Relaxed structures: CuP2

One point defect at a time was put into CuP2: Cu-on-P antisite (5-fold site); P interstitial; H interstitial. The perfect cell has 24 atoms. Its lattice was held, and the atoms relaxed.

CuP2 (P21/c), relaxed in LDA (CP2K):
{"group": "P2_1/c", "cell": {"a": 5.706, "b": 4.735, "c": 7.405, "beta": 112.67}, "sites": [["Cu", "4e", 0.1454, 0.5352, 0.4192], ["P", "4e", 0.242, 0.2224, 0.6972], ["P", "4e", 0.4058, 0.6189, 0.0795]]}

A neutral Cu-on-P antisite (5-fold site) in CuP2 (P21/c), 24-atom cell, relaxed in PBEsol (VASP):
24
Lattice="-2.8786 0 6.8585 5.7425 4.7648 -0.0045 -5.7425 4.7648 0.0045" pbc="T T T"
P -3.672 2.93 0.543
P 2.152 3.008 0.508
Cu -1.089 4.94 0.539
Cu 4.748 4.928 0.486
P 0.835 1.408 1.3
P 0.823 6.057 1.339
P -2.295 3.734 2.064
Cu 3.43 3.644 2.241
Cu -0.379 2.599 2.835
P -3.574 5.356 2.848
P 2.246 5.418 2.904
Cu -0.284 7.184 2.961
P -5.177 4.232 3.916
P 0.751 4.2 3.93
Cu -2.533 2.368 3.988
Cu -2.484 6.716 4.249
P -0.662 1.107 4.712
P -0.531 5.763 4.807
P -3.788 3.498 5.502
P -3.692 8.173 5.521
Cu -7.505 4.582 6.249
Cu -1.855 4.58 6.213
P -5.046 6.569 6.289
P 0.781 6.595 6.352

A neutral Cu-on-P antisite (5-fold site) in CuP2 (P21/c), 24-atom cell, relaxed in LDA (CP2K):
24
Lattice="-2.8543 0 6.8323 5.706 4.7346 0.0005 -5.706 4.7346 -0.0005" pbc="T T T"
P -3.643 2.916 0.541
P 2.139 2.992 0.512
Cu -1.081 4.913 0.529
Cu 4.71 4.896 0.49
P 0.822 1.402 1.301
P 0.814 6.025 1.338
P -2.269 3.716 2.055
Cu 3.429 3.623 2.224
Cu -0.375 2.583 2.839
P -3.551 5.326 2.835
P 2.233 5.375 2.888
Cu -0.289 7.14 2.954
P -5.135 4.2 3.902
P 0.75 4.171 3.923
Cu -2.511 2.34 3.958
Cu -2.458 6.691 4.206
P -0.66 1.09 4.701
P -0.531 5.723 4.791
P -3.745 3.468 5.475
P -3.658 8.117 5.497
Cu -7.462 4.555 6.238
Cu -1.839 4.558 6.206
P -5.013 6.526 6.261
P 0.779 6.552 6.325

A neutral P interstitial in CuP2 (P21/c), 24-atom cell, relaxed in PBEsol (VASP):
25
Lattice="-2.8786 0 6.8585 5.7425 4.7648 -0.0045 -5.7425 4.7648 0.0045" pbc="T T T"
P -3.472 3 0.456
P 1.897 3.043 0.522
Cu 4.754 4.557 0.674
Cu -1.137 5.364 0.83
P 0.77 1.282 1.226
P 0.909 6.274 1.352
P 3.345 3.577 2.102
P -2.212 3.777 2.091
Cu -0.301 2.566 2.778
P 2.222 5.319 2.812
P -3.561 5.369 2.815
Cu -0.378 7.383 2.843
Cu -2.442 2.181 3.775
P 0.673 4.217 3.897
P -5.074 4.271 3.931
Cu -2.537 6.968 3.987
P -6.398 5.839 4.699
P -0.618 5.831 4.675
P -3.736 8.185 5.467
P -3.864 4.229 5.716
P -3.211 2.262 5.87
Cu -7.539 4.524 6.211
P -5.147 6.722 6.305
Cu -1.827 4.911 6.354
P 0.631 6.15 6.423

A neutral P interstitial in CuP2 (P21/c), 24-atom cell, relaxed in LDA (CP2K):
25
Lattice="-2.8543 0 6.8323 5.706 4.7346 0.0005 -5.706 4.7346 -0.0005" pbc="T T T"
P -3.456 2.979 0.46
P 1.895 3.022 0.527
Cu 4.718 4.539 0.656
Cu -1.129 5.316 0.801
P 0.755 1.282 1.225
P 0.89 6.238 1.356
P 3.337 3.567 2.096
P -2.195 3.757 2.077
Cu -0.309 2.553 2.777
P -3.543 5.338 2.798
P 2.201 5.287 2.806
Cu -0.373 7.341 2.851
Cu -2.426 2.159 3.758
P -5.031 4.242 3.923
P 0.669 4.186 3.89
Cu -2.515 6.925 3.953
P -6.361 5.792 4.679
P -0.617 5.795 4.663
P -3.702 8.123 5.442
P -3.799 4.208 5.676
P -3.184 2.248 5.842
Cu -7.489 4.491 6.194
P -5.111 6.674 6.275
Cu -1.789 4.877 6.351
P 0.632 6.117 6.398

A neutral H interstitial in CuP2 (P21/c), 24-atom cell, relaxed in PBEsol (VASP):
25
Lattice="-2.8786 0 6.8585 5.7425 4.7648 -0.0045 -5.7425 4.7648 0.0045" pbc="T T T"
P -3.676 2.928 0.524
P 2.081 2.873 0.505
Cu 4.624 4.872 0.541
Cu -1.03 4.765 0.59
P 0.783 1.253 1.302
P 0.82 6.07 1.32
H 0.089 3.751 1.353
P 3.428 3.648 2.056
P -2.406 3.695 2.102
Cu -0.361 2.745 2.62
Cu -0.409 7.261 2.838
P -3.635 5.333 2.885
P 2.187 5.287 2.866
Cu -2.44 2.188 3.908
P -5.161 4.169 3.945
P 0.653 4.174 3.998
Cu -2.543 6.948 3.986
P -6.409 5.772 4.81
P -0.635 5.803 4.763
P -3.732 3.38 5.424
P -3.733 8.144 5.532
Cu -1.823 4.529 6.231
Cu -7.593 4.542 6.291
P -4.989 6.475 6.331
P 0.741 6.556 6.303

A neutral H interstitial in CuP2 (P21/c), 24-atom cell, relaxed in LDA (CP2K):
25
Lattice="-2.8543 0 6.8323 5.706 4.7346 0.0005 -5.706 4.7346 -0.0005" pbc="T T T"
P -3.649 2.912 0.522
P 2.077 2.858 0.509
Cu 4.599 4.845 0.532
Cu -1.015 4.742 0.576
P 0.774 1.249 1.299
P 0.809 6.041 1.321
H 0.049 3.715 1.353
P 3.42 3.631 2.05
P -2.381 3.681 2.087
Cu -0.356 2.726 2.621
Cu -0.407 7.218 2.841
P -3.615 5.301 2.869
P 2.178 5.259 2.855
Cu -2.415 2.177 3.882
P -5.122 4.142 3.932
P 0.66 4.147 3.985
Cu -2.521 6.897 3.959
P -0.634 5.758 4.747
P -6.374 5.73 4.792
P -3.696 3.353 5.4
P -3.692 8.089 5.503
Cu -1.806 4.492 6.217
Cu -7.541 4.511 6.275
P -4.952 6.434 6.298
P 0.738 6.511 6.277
